Relaxed structures: CaO

Shear strain was applied to CaO between [110] and [001]. The strain is the decrease of the right angle between them, in hundredths of a radian. Only the atoms relaxed in the strained cells.

CaO (Fm-3m), relaxed in optB86b-vdW (VASP):
{"group": "Fm-3m", "cell": {"a": 4.797}, "sites": [["Ca", "4a", 0, 0, 0], ["O", "4b", 0, 0, 0.5]]}

CaO (Fm-3m), relaxed in MS2 (VASP):
{"group": "Fm-3m", "cell": {"a": 4.819}, "sites": [["Ca", "4a", 0, 0, 0], ["O", "4b", 0, 0, 0.5]]}

CaO (Fm-3m), +1.5% shear strain between [110] and [001], relaxed in r2SCAN (VASP):
{"group": "C2/m", "cell": {"a": 5.848, "b": 3.401, "c": 3.401, "beta": 124.69}, "sites": [["Ca", "2a", 0, 0, 0], ["O", "2d", 0, 0.5, 0.5]]}

CaO (Fm-3m), +1.5% shear strain between [110] and [001], relaxed in PBEsol (Quantum ESPRESSO):
{"group": "C2/m", "cell": {"a": 5.791, "b": 3.367, "c": 3.367, "beta": 124.69}, "sites": [["Ca", "2a", 0, 0, 0], ["O", "2d", 0, 0.5, 0.5]]}

CaO (Fm-3m), +1.5% shear strain between [110] and [001], relaxed in optB86b-vdW (VASP):
{"group": "C2/m", "cell": {"a": 5.834, "b": 3.392, "c": 3.392, "beta": 124.69}, "sites": [["Ca", "2a", 0, 0, 0], ["O", "2d", 0, 0.5, 0.5]]}

CaO (Fm-3m), +1.5% shear strain between [110] and [001], relaxed in MS2 (VASP):
{"group": "C2/m", "cell": {"a": 5.86, "b": 3.407, "c": 3.407, "beta": 124.69}, "sites": [["Ca", "2a", 0, 0, 0], ["O", "2d", 0, 0.5, 0.5]]}

CaO (Fm-3m), +3% shear strain between [110] and [001], relaxed in r2SCAN (VASP):
{"group": "C2/m", "cell": {"a": 5.807, "b": 3.401, "c": 3.401, "beta": 124.11}, "sites": [["Ca", "2a", 0, 0, 0], ["O", "2d", 0, 0.5, 0.5]]}

CaO (Fm-3m), +3% shear strain between [110] and [001], relaxed in PBEsol (Quantum ESPRESSO):
{"group": "C2/m", "cell": {"a": 5.75, "b": 3.367, "c": 3.368, "beta": 124.11}, "sites": [["Ca", "2a", 0, 0, 0], ["O", "2d", 0, 0.5, 0.5]]}

CaO (Fm-3m), +3% shear strain between [110] and [001], relaxed in optB86b-vdW (VASP):
{"group": "C2/m", "cell": {"a": 5.792, "b": 3.392, "c": 3.392, "beta": 124.11}, "sites": [["Ca", "2a", 0, 0, 0], ["O", "2d", 0, 0.5, 0.5]]}

CaO (Fm-3m), +3% shear strain between [110] and [001], relaxed in MS2 (VASP):
{"group": "C2/m", "cell": {"a": 5.818, "b": 3.407, "c": 3.408, "beta": 124.11}, "sites": [["Ca", "2a", 0, 0, 0], ["O", "2d", 0, 0.5, 0.5]]}

CaO (Fm-3m), +4.5% shear strain between [110] and [001], relaxed in r2SCAN (VASP):
{"group": "C2/m", "cell": {"a": 5.765, "b": 3.401, "c": 3.401, "beta": 123.54}, "sites": [["Ca", "2a", 0, 0, 0], ["O", "2d", 0, 0.5, 0.5]]}

CaO (Fm-3m), +4.5% shear strain between [110] and [001], relaxed in PBEsol (Quantum ESPRESSO):
{"group": "C2/m", "cell": {"a": 5.709, "b": 3.367, "c": 3.368, "beta": 123.54}, "sites": [["Ca", "2a", 0, 0, 0], ["O", "2d", 0, 0.5, 0.5]]}

CaO (Fm-3m), +4.5% shear strain between [110] and [001], relaxed in optB86b-vdW (VASP):
{"group": "C2/m", "cell": {"a": 5.751, "b": 3.392, "c": 3.393, "beta": 123.54}, "sites": [["Ca", "2a", 0, 0, 0], ["O", "2d", 0, 0.5, 0.5]]}

CaO (Fm-3m), +4.5% shear strain between [110] and [001], relaxed in MS2 (VASP):
{"group": "C2/m", "cell": {"a": 5.776, "b": 3.407, "c": 3.408, "beta": 123.54}, "sites": [["Ca", "2a", 0, 0, 0], ["O", "2d", 0, 0.5, 0.5]]}
